Relaxed structures: ZnSe

In ZnSe, a fraction x of the Zn atoms was replaced by Mg. Every composition used one cell of 8 atoms with 4 of these sites, and the atoms and the lattice relaxed.

MgZnSe2 (P-4m2), relaxed in WC (Quantum ESPRESSO):
{"group": "P-4m2", "cell": {"a": 4.076, "c": 5.827}, "sites": [["Mg", "1a", 0, 0, 0], ["Se", "2g", 0, 0.5, 0.2645], ["Zn", "1c", 0.5, 0.5, 0.5]]}

Mg3ZnSe4 (P-43m), relaxed in WC (Quantum ESPRESSO):
{"group": "P-43m", "cell": {"a": 5.864}, "sites": [["Mg", "3d", 0, 0, 0.5], ["Se", "4e", 0.2575, 0.2575, 0.2575], ["Zn", "1b", 0.5, 0.5, 0.5]]}
